Computed properties of BaAg2SiTeS2Se (P1)

BaAg2SiTeS2Se was derived from BaAg2SnS3Se (P1) by replacing 33.3% of the S by Te in an ordered pattern, then replacing Sn by Hf, then replacing Hf by Si.

VASP relaxed the cell in PBEsol, with PBE PAW potentials (Si, S, Se, Ag, Te, Ba_sv_GW), a 520 eV cutoff, Gaussian smearing of 0.1 eV. That geometry also served for the hybrid HSE06 (VASP) and r2SCAN (VASP).

Computing times, on virtual CPUs of a shared Intel Xeon server
Method | k-points | One run
PBEsol (VASP) | 6×7×7 | 3.7 min on 4 CPUs
r2SCAN (VASP) | 6×7×7 | 7.7 min on 4 CPUs
HSE06 (VASP) | 6×6×6 | 43 min on 16 CPUs
One run is the wall time to compute the 8-atom cell from scratch, at fixed geometry with those k-points, plus any analysis of its bands, orbitals and charges, which differs between methods. HSE06 (VASP) takes its exact exchange from every second k-point along each axis.

An atom moved by 0.8 Å as the cell relaxed, so its bonds may not be those that it was built with. The cell's proportions changed by 24% as it relaxed. Spin-orbit coupling is left out of the properties listed below, though the crystal holds Te. The formation energy's elemental references include the S8 molecule.

Property | Method and value
Band gap (eV) | PBEsol gives 0.58, HSE06 gives 1.40, r2SCAN gives 0.91
Formation energy (eV/atom) | PBEsol gives −0.762
Volume per atom (Å³) | PBEsol gives 24.85
Harmonic-mean electron mass (m_e) | r2SCAN gives 0.502

In PBEsol the gap is direct. The machine-learned potential PET-OMat-S has no result, as it relaxes the parent to another structure.

The crystal is triclinic (P1). Its primitive cell in JSON:
{"lattice_angstrom": [[6.3381, -0.0651, -0.1891], [-1.2101, 6.5594, 0.0985], [-2.4492, -3.4105, 4.8305]], "species": ["Te", "S", "S", "Se", "Ag", "Ag", "Si", "Ba"], "fractional": [[0.1136, 0.997, 0.4665], [0.5363, 0.6531, 0.495], [0.8558, 0.3173, 0.1352], [0.2529, 0.7227, 0.8974], [0.9959, 0.9876, 0.951], [0.3991, 0.3774, 0.009], [0.1974, 0.6505, 0.491], [0.6918, 0.2322, 0.5365]]}